Computed properties of Cs4TaSb3N8 (P-4)

Cs4TaSb3N8 was derived from KTaN2 (I-42d) by replacing 75% of the Ta by Nb in an ordered pattern, then replacing K by Cs, then replacing Nb by Sb.

Structure relaxed by r2SCAN in the program VASP. Also run on that structure: the hybrid HSE06 (VASP). Relaxed separately: PBEsol (Quantum ESPRESSO).

Computing times, on virtual CPUs of a shared Intel Xeon server
Method | k-points | One run
r2SCAN (VASP) | 4×4×3 | not given
r2SCAN (GPAW) | 4×4×3 | 40 min on 8 CPUs
PBEsol (Quantum ESPRESSO) | 4×4×3 | not given
OFR2 (VASP) | 4×4×3 | not given
LAK (VASP) | 4×4×3 | not given
B3LYP (VASP) | 3×3×2 | not given
HSE06 (VASP) | 3×3×2 | not given
One run is the wall time to compute the 16-atom cell from scratch, at fixed geometry with those k-points, plus any analysis of its bands, orbitals and charges, which differs between methods.

Spin-orbit coupling is left out of the properties listed below, though the crystal holds Sb.

The crystal is tetragonal (P-4). Its primitive cell in fractional coordinates:
a, b, c = 6.24, 6.24, 8.543 Å; α, β, γ = 90°, 90°, 90°
N 0.7518 0.8945 0.3764
N 0.2525 0.4302 0.8737
N 0.4302 0.7475 0.1263
N 0.8945 0.2482 0.6236
N 0.7475 0.5698 0.8737
N 0.2482 0.1055 0.3764
N 0.1055 0.7518 0.6236
N 0.5698 0.2525 0.1263
Cs 0 0.5 0.246
Cs 0.5 0 0.754
Cs 0 0 0
Cs 0.5 0.5 0.5
Sb 0.5 0 0.2555
Sb 0 0.5 0.7445
Sb 0 0 0.5
Ta 0.5 0.5 0

At 0 K, the machine-learned potential MACE-MPA-0 finds it unstable, with imaginary vibration at the zone centre (down to 26i cm⁻¹).

Band gap (eV): r2SCAN gives 1.99, HSE06 gives 2.75, PBEsol gives 1.62
Formation energy (eV/atom): r2SCAN gives −0.186, PBEsol gives −0.106
Volume per atom (Å³): r2SCAN gives 20.79, PBEsol gives 20.32
Harmonic-mean hole mass (m_e): r2SCAN gives 1.20, PBEsol gives 1.15

In r2SCAN the gap is nearly direct; the valence edge is mainly N p; the conduction edge is mainly N p and Sb s.